Relaxed structures: Zr2PdH2

The outermost plane of H on both faces of a (100) film of Zr2PdH2 was replaced by O, F or Br. The film has 25 atoms in its cell. They relaxed, at the in-plane lattice that an earlier step gave it.

A (100) film of Zr2PdH2, about 8 Å thick, relaxed in PBEsol:
25
Lattice="12.553 0 0 0 3.1613 0 0 0 19.3224" pbc="T T F"
H 3.163 0 6.368
H 9.39 0 6.368
Pd 6.277 1.581 6.509
Zr 1.854 1.581 6.772
Zr 10.699 1.581 6.772
Zr 4.561 0 7.964
Zr 7.992 0 7.964
H 3.3 1.581 8.087
H 9.253 1.581 8.087
Pd 0 0 8.159
H 3.334 0 9.661
H 9.219 0 9.661
Zr 1.935 1.581 9.661
Pd 6.277 1.581 9.661
Zr 10.618 1.581 9.661
Pd 0 0 11.164
H 3.3 1.581 11.235
H 9.253 1.581 11.235
Zr 4.561 0 11.358
Zr 7.992 0 11.358
Zr 1.854 1.581 12.55
Zr 10.699 1.581 12.55
Pd 6.277 1.581 12.814
H 3.163 0 12.954
H 9.39 0 12.954

A (100) film of Zr2PdH2, about 8 Å thick, relaxed in r2SCAN:
25
Lattice="12.553 0 0 0 3.1613 0 0 0 19.3224" pbc="T T F"
H 3.149 0 6.306
H 9.404 0 6.306
Pd 6.277 1.581 6.435
Zr 1.838 1.581 6.717
Zr 10.715 1.581 6.717
Zr 4.563 0 7.93
Zr 7.99 0 7.93
H 3.29 1.581 8.039
H 9.263 1.581 8.039
Pd 0 0 8.153
H 3.346 0 9.661
H 9.208 0 9.661
Zr 1.946 1.581 9.661
Pd 6.277 1.581 9.661
Zr 10.607 1.581 9.661
Pd 0 0 11.17
H 3.29 1.581 11.283
H 9.263 1.581 11.283
Zr 4.563 0 11.392
Zr 7.99 0 11.392
Zr 1.838 1.581 12.605
Zr 10.715 1.581 12.605
Pd 6.277 1.581 12.887
H 3.149 0 13.017
H 9.404 0 13.017

A (100) film of Zr2PdH2, about 8 Å thick, with O for the outermost H, relaxed in PBEsol:
25
Lattice="12.553 0 0 0 3.1613 0 0 0 19.5796" pbc="T T F"
O 3.042 0 6.365
O 9.511 0 6.365
Pd 6.277 1.581 6.678
Zr 1.831 1.581 6.757
Zr 10.722 1.581 6.757
Zr 4.473 0 8.044
Zr 8.08 0 8.044
Pd 0 0 8.241
H 3.183 1.581 8.248
H 9.37 1.581 8.248
H 3.232 0 9.79
H 9.321 0 9.79
Zr 1.854 1.581 9.79
Pd 6.277 1.581 9.79
Zr 10.699 1.581 9.79
Pd 0 0 11.338
H 3.183 1.581 11.331
H 9.37 1.581 11.331
Zr 4.473 0 11.536
Zr 8.08 0 11.536
Zr 1.831 1.581 12.823
Zr 10.722 1.581 12.823
Pd 6.277 1.581 12.902
O 3.042 0 13.215
O 9.511 0 13.215

A (100) film of Zr2PdH2, about 8 Å thick, with O for the outermost H, relaxed in r2SCAN:
25
Lattice="12.553 0 0 0 3.1613 0 0 0 19.5796" pbc="T T F"
O 3.046 0 6.314
O 9.507 0 6.314
Pd 6.277 1.581 6.587
Zr 1.821 1.581 6.697
Zr 10.732 1.581 6.697
Zr 4.481 0 8.016
Zr 8.072 0 8.016
Pd 0 0 8.213
H 3.166 1.581 8.212
H 9.387 1.581 8.212
H 3.246 0 9.79
H 9.308 0 9.79
Zr 1.861 1.581 9.79
Pd 6.277 1.581 9.79
Zr 10.692 1.581 9.79
Pd 0 0 11.366
H 3.166 1.581 11.368
H 9.387 1.581 11.368
Zr 4.481 0 11.563
Zr 8.072 0 11.563
Zr 1.821 1.581 12.882
Zr 10.732 1.581 12.882
Pd 6.277 1.581 12.993
O 3.046 0 13.266
O 9.507 0 13.266

A (100) film of Zr2PdH2, about 8 Å thick, with F for the outermost H, relaxed in PBEsol:
25
Lattice="12.553 0 0 0 3.1613 0 0 0 19.5796" pbc="T T F"
F 3.224 0 6.187
F 9.329 0 6.187
Pd 6.277 1.581 6.592
Zr 1.786 1.581 6.944
Zr 10.767 1.581 6.944
Zr 4.593 0 8.108
Zr 7.96 0 8.108
H 3.327 1.581 8.21
H 9.226 1.581 8.21
Pd 0 0 8.33
H 3.368 0 9.79
H 9.185 0 9.79
Zr 1.967 1.581 9.79
Pd 6.277 1.581 9.79
Zr 10.586 1.581 9.79
Pd 0 0 11.25
H 3.327 1.581 11.369
H 9.226 1.581 11.369
Zr 4.593 0 11.472
Zr 7.96 0 11.472
Zr 1.786 1.581 12.635
Zr 10.767 1.581 12.635
Pd 6.277 1.581 12.988
F 3.224 0 13.392
F 9.329 0 13.392

A (100) film of Zr2PdH2, about 8 Å thick, with F for the outermost H, relaxed in r2SCAN:
25
Lattice="12.553 0 0 0 3.1613 0 0 0 19.5796" pbc="T T F"
F 3.23 0 6.142
F 9.323 0 6.142
Pd 6.277 1.581 6.503
Zr 1.778 1.581 6.906
Zr 10.775 1.581 6.906
Zr 4.605 0 8.073
Zr 7.948 0 8.073
H 3.334 1.581 8.162
H 9.219 1.581 8.162
Pd 0 0 8.328
H 3.402 0 9.79
H 9.152 0 9.79
Zr 1.993 1.581 9.79
Pd 6.277 1.581 9.79
Zr 10.561 1.581 9.79
Pd 0 0 11.251
H 3.334 1.581 11.418
H 9.219 1.581 11.418
Zr 4.605 0 11.506
Zr 7.948 0 11.506
Zr 1.778 1.581 12.673
Zr 10.775 1.581 12.673
Pd 6.277 1.581 13.076
F 3.23 0 13.438
F 9.323 0 13.438

A (100) film of Zr2PdH2, about 8 Å thick, with Br for the outermost H, relaxed in PBEsol:
25
Lattice="12.553 0 0 0 3.1613 0 0 0 19.5796" pbc="T T F"
Br 3.472 0 5.508
Br 9.081 0 5.508
Pd 6.277 1.581 6.644
Zr 1.724 1.581 6.854
Zr 10.829 1.581 6.854
Zr 4.573 0 8.112
Zr 7.98 0 8.112
H 3.263 1.581 8.141
H 9.29 1.581 8.141
Pd 0 0 8.381
H 3.334 0 9.79
H 9.219 0 9.79
Zr 1.96 1.581 9.79
Pd 6.277 1.581 9.79
Zr 10.594 1.581 9.79
Pd 0 0 11.199
H 3.263 1.581 11.438
H 9.29 1.581 11.438
Zr 4.573 0 11.467
Zr 7.98 0 11.467
Zr 1.724 1.581 12.725
Zr 10.829 1.581 12.725
Pd 6.277 1.581 12.935
Br 3.472 0 14.071
Br 9.081 0 14.071

A (100) film of Zr2PdH2, about 8 Å thick, with Br for the outermost H, relaxed in r2SCAN:
25
Lattice="12.553 0 0 0 3.1613 0 0 0 19.5796" pbc="T T F"
Br 3.456 0 5.404
Br 9.097 0 5.404
Pd 6.277 1.581 6.572
Zr 1.686 1.581 6.77
Zr 10.867 1.581 6.77
Zr 4.574 0 8.087
Zr 7.979 0 8.087
H 3.244 1.581 8.074
H 9.309 1.581 8.074
Pd 0 0 8.39
H 3.342 0 9.79
H 9.211 0 9.79
Zr 1.975 1.581 9.79
Pd 6.277 1.581 9.79
Zr 10.578 1.581 9.79
Pd 0 0 11.189
Zr 4.574 0 11.492
Zr 7.979 0 11.492
H 3.244 1.581 11.506
H 9.309 1.581 11.506
Zr 1.686 1.581 12.81
Zr 10.867 1.581 12.81
Pd 6.277 1.581 13.008
Br 3.456 0 14.175
Br 9.097 0 14.175
